Relaxed structures: HfTiS3Se

In HfTiS3Se, one S atom in 18 (site 6 of 6) was replaced by N, P or Te. All runs used one cell of 36 atoms, in which the atoms and the lattice relaxed.

HfTiS3Se (Cm), relaxed in r2SCAN+D3(BJ):
{"group": "Cm", "cell": {"a": 13.319, "b": 3.557, "c": 12.31, "beta": 117.55}, "sites": [["Hf", "2a", 0.0024, 0.5, 0.2482], ["Hf", "2a", 0.0068, 0.5, 0.7562], ["S", "2a", 0.1162, 0.5, 0.4794], ["S", "2a", 0.1217, 0, 0.2223], ["S", "2a", 0.1219, 0.5, 0.9844], ["S", "2a", 0.1237, 0, 0.7228], ["S", "2a", 0.3833, 0.5, 0.7804], ["S", "2a", 0.3838, 0, 0.0177], ["Se", "2a", 0.3663, 0.5, 0.2703], ["Se", "2a", 0.3697, 0, 0.5171], ["Ti", "2a", 0.0013, 0, 0.9996], ["Ti", "2a", 0.0029, 0, 0.5016]]}

HfTiS3Se (Cm), relaxed in rVV10:
{"group": "Cm", "cell": {"a": 13.35, "b": 3.597, "c": 12.45, "beta": 117.84}, "sites": [["Hf", "2a", 0.0022, 0.5, 0.2479], ["Hf", "2a", 0.0076, 0.5, 0.7569], ["S", "2a", 0.118, 0.5, 0.48], ["S", "2a", 0.1226, 0, 0.2226], ["S", "2a", 0.1233, 0.5, 0.9854], ["S", "2a", 0.1261, 0, 0.7242], ["S", "2a", 0.3817, 0.5, 0.7792], ["S", "2a", 0.3818, 0, 0.0164], ["Se", "2a", 0.3637, 0.5, 0.2695], ["Se", "2a", 0.3678, 0, 0.5162], ["Ti", "2a", 0.0005, 0, 0.999], ["Ti", "2a", 0.0047, 0, 0.5028]]}

N substituting for S (site 6 of 6) in HfTiS3Se (Cm), 1 in 18, relaxed in r2SCAN+D3(BJ):
36
Lattice="6.6554 -5.2922 -0.016 -6.6554 -5.2922 0.016 -0.9531 5.2922 -10.8559" pbc="T T T"
S -2.609 -3.529 -10.679
S -2.609 3.529 -10.679
S -2.677 0 -10.645
S -0.583 -5.292 -8.443
S -0.574 -1.741 -8.445
S -0.574 1.741 -8.445
Hf -2.322 -3.516 -8.215
Hf 4.334 -1.776 -8.231
Hf -2.324 0 -8.157
Se 2.38 -3.529 -7.903
Se -4.276 -1.763 -7.887
Se 2.383 0 -7.927
S -2.107 -3.528 -5.656
S 4.548 -1.764 -5.672
S -2.106 0 -5.623
Ti -3.722 -5.292 -5.382
Ti 2.915 -3.53 -5.358
Ti -3.741 -1.762 -5.342
Se 1.039 -5.292 -5.208
Se -5.606 -3.523 -5.233
Se 1.05 -1.769 -5.249
S -3.399 -5.292 -2.983
S 3.25 -3.545 -2.969
S -3.405 -1.747 -2.953
Hf -5.157 -3.524 -2.582
Hf 1.499 -1.768 -2.598
Hf 1.465 -5.292 -2.507
S -0.312 -7.081 -2.433
S -0.312 -3.503 -2.433
S -0.287 0 -2.415
N 1.165 -5.292 -0.445
S 1.703 -8.777 -0.149
Ti 0.139 -6.84 -0.056
Ti 0.139 -3.744 -0.056
S 1.703 -1.808 -0.149
Ti 6.592 -5.292 -0.026

N substituting for S (site 6 of 6) in HfTiS3Se (Cm), 1 in 18, relaxed in rVV10:
36
Lattice="6.6802 -5.3552 -0.0477 -6.6802 -5.3552 0.0477 -0.9052 5.3552 -10.95" pbc="T T T"
S -2.592 -3.574 -10.776
S -2.592 3.574 -10.776
S -2.645 0 -10.745
S -0.538 -5.355 -8.518
S -0.527 -1.764 -8.514
S -0.527 1.764 -8.514
Hf -2.296 -3.558 -8.283
Hf 4.384 -1.797 -8.33
Hf -2.295 0 -8.226
Se 2.4 -3.572 -7.999
Se -4.28 -1.784 -7.951
Se 2.4 0 -8.018
S -2.071 -3.571 -5.692
S 4.609 -1.784 -5.739
S -2.071 0 -5.66
Ti -3.696 -5.355 -5.401
Ti 2.968 -3.569 -5.407
Ti -3.713 -1.786 -5.359
Se 1.049 -5.355 -5.275
Se -5.619 -3.563 -5.264
Se 1.061 -1.792 -5.311
S -3.379 -5.355 -2.979
S 3.297 -3.588 -2.998
S -3.384 -1.767 -2.951
Hf -5.157 -3.567 -2.567
Hf 1.523 -1.788 -2.614
S -0.312 -7.166 -2.463
Hf 1.489 -5.355 -2.54
S -0.312 -3.545 -2.463
S -0.286 0 -2.448
N 1.19 -5.355 -0.449
S 1.721 -8.877 -0.145
Ti 0.153 -6.916 -0.058
Ti 6.582 -5.355 -0.061
Ti 0.153 -3.794 -0.058
S 1.721 -1.834 -0.145

P substituting for S (site 6 of 6) in HfTiS3Se (Cm), 1 in 18, relaxed in r2SCAN+D3(BJ):
36
Lattice="6.6082 -5.3333 -0.0412 -6.6082 -5.3333 0.0412 -0.9055 5.3333 -10.8698" pbc="T T T"
S -2.576 -3.563 -10.683
S -2.556 0 -10.671
S -2.576 3.563 -10.683
S -0.568 -5.333 -8.452
S -0.559 -1.779 -8.424
S -0.559 1.779 -8.424
Hf -2.3 -3.549 -8.198
Hf 4.308 -1.785 -8.24
Hf -2.288 0 -8.162
Se 2.374 -3.56 -7.957
Se 2.366 0 -7.971
Se -4.235 -1.773 -7.916
S -2.096 -3.564 -5.655
S 4.512 -1.77 -5.696
S -2.09 0 -5.636
Ti -3.726 -5.333 -5.39
Ti 2.889 -3.55 -5.417
Ti -3.719 -1.783 -5.375
Se 1.026 -5.333 -5.273
Se 1.025 -1.781 -5.271
Se -5.583 -3.553 -5.229
S -3.38 -5.333 -2.99
S 3.235 -3.549 -3.027
S -3.373 -1.785 -2.986
Hf 1.474 -5.333 -2.651
Hf -5.13 -3.555 -2.597
Hf 1.478 -1.779 -2.638
S -0.296 -7.112 -2.407
S -0.296 -3.555 -2.407
S -0.307 0 -2.417
S 1.705 -8.906 -0.17
S 1.705 -1.761 -0.17
P 1.762 -5.333 -0.117
Ti 6.575 -5.333 -0.054
Ti 0.072 -7.049 -0.01
Ti 0.072 -3.617 -0.01

P substituting for S (site 6 of 6) in HfTiS3Se (Cm), 1 in 18, relaxed in rVV10:
36
Lattice="6.6427 -5.389 -0.0684 -6.6427 -5.389 0.0684 -0.8663 5.389 -10.9802" pbc="T T T"
S -2.565 -3.601 -10.796
S -2.539 0 -10.784
S -2.565 3.601 -10.796
S -0.529 -5.389 -8.539
S -0.52 -1.799 -8.506
S -0.52 1.799 -8.506
Hf 4.363 -1.804 -8.353
Hf -2.28 -3.585 -8.285
Hf -2.267 0 -8.248
Se 2.392 -3.597 -8.056
Se 2.384 0 -8.064
Se -4.251 -1.792 -7.987
S 4.575 -1.788 -5.772
S -2.068 -3.601 -5.704
S -2.065 0 -5.687
Ti 2.942 -3.584 -5.47
Ti -3.705 -5.389 -5.416
Ti -3.7 -1.805 -5.402
Se 1.032 -5.389 -5.342
Se -5.607 -3.59 -5.267
Se 1.035 -1.799 -5.336
S 3.282 -3.587 -3.062
S -3.368 -5.389 -2.993
S -3.36 -1.802 -2.993
Hf 1.494 -5.389 -2.683
Hf 1.502 -1.798 -2.658
Hf -5.141 -3.591 -2.59
S -0.308 0 -2.453
S -0.299 -7.188 -2.44
S -0.299 -3.59 -2.44
S 1.721 -8.997 -0.168
S 1.721 -1.781 -0.168
P 1.789 -5.389 -0.12
Ti 6.585 -5.389 -0.088
Ti 0.082 -7.111 -0.018
Ti 0.082 -3.667 -0.018

Te substituting for S (site 6 of 6) in HfTiS3Se (Cm), 1 in 18, relaxed in r2SCAN+D3(BJ):
36
Lattice="6.6807 -5.3579 0.0456 -6.6807 -5.3579 -0.0456 -1.0612 5.3579 -11.0579" pbc="T T T"
Ti -1.083 -1.84 -11.051
Ti -7.681 0 -11.089
Ti -1.083 1.84 -11.051
S -2.659 0 -10.851
S -2.696 -3.6 -10.814
S -2.696 3.6 -10.814
S -0.674 -5.358 -8.613
S -0.696 -1.784 -8.605
S -0.696 1.784 -8.605
Hf -2.401 -3.569 -8.294
Hf -2.43 0 -8.315
Hf 4.28 -1.789 -8.248
Se -4.355 -1.8 -8.092
Se 2.325 -3.558 -8.046
Se 2.339 0 -7.981
S -2.217 -3.568 -5.772
S -2.234 0 -5.8
S 4.464 -1.79 -5.727
Ti -3.85 -5.358 -5.528
Ti 2.817 -3.562 -5.501
Ti -3.864 -1.796 -5.547
Se 0.954 -5.358 -5.387
Se -5.721 -3.579 -5.359
Se 0.96 -1.778 -5.313
S -3.523 -1.782 -3.155
S -3.497 -5.358 -3.11
S 3.157 -3.576 -3.109
Hf 1.368 -5.358 -2.817
Hf -5.247 -3.581 -2.747
Hf 1.434 -1.777 -2.701
S -0.347 -7.147 -2.39
S -0.347 -3.568 -2.39
S -0.342 0 -2.394
S 1.724 -8.948 -0.21
S 1.724 -1.768 -0.21
Te 2.077 -5.358 -0.063

Te substituting for S (site 6 of 6) in HfTiS3Se (Cm), 1 in 18, relaxed in rVV10:
36
Lattice="6.6965 -5.4179 0.0179 -6.6965 -5.4179 -0.0179 -1.0172 5.4179 -11.1565" pbc="T T T"
Ti -7.638 0 -11.157
S -2.644 0 -10.954
S -2.673 -3.646 -10.91
S -2.673 3.646 -10.91
S -0.622 -5.418 -8.686
S -0.648 -1.801 -8.684
S -0.648 1.801 -8.684
Hf -2.364 -3.605 -8.358
Hf -2.404 0 -8.381
Hf 4.332 -1.813 -8.34
Se -4.358 -1.824 -8.158
Se 2.338 -3.594 -8.14
Se 2.357 0 -8.064
S -2.172 -3.607 -5.807
S 4.524 -1.811 -5.789
S -2.193 0 -5.839
Ti -3.815 -5.418 -5.555
Ti -3.832 -1.816 -5.563
Se 0.962 -5.418 -5.459
Ti 2.864 -3.602 -5.545
Se -5.731 -3.62 -5.395
Se 0.966 -1.798 -5.377
S -3.501 -1.799 -3.156
S -3.469 -5.418 -3.109
S 3.195 -3.619 -3.138
Hf 1.366 -5.418 -2.853
Hf -5.242 -3.625 -2.746
Hf 1.455 -1.793 -2.728
S -0.36 -7.231 -2.426
S -0.36 -3.605 -2.426
S -0.346 0 -2.424
S 1.745 -9.044 -0.212
S 1.745 -1.792 -0.212
Te 2.096 -5.418 -0.068
Ti -0.049 -7.283 -0.005
Ti -0.049 -3.552 -0.005
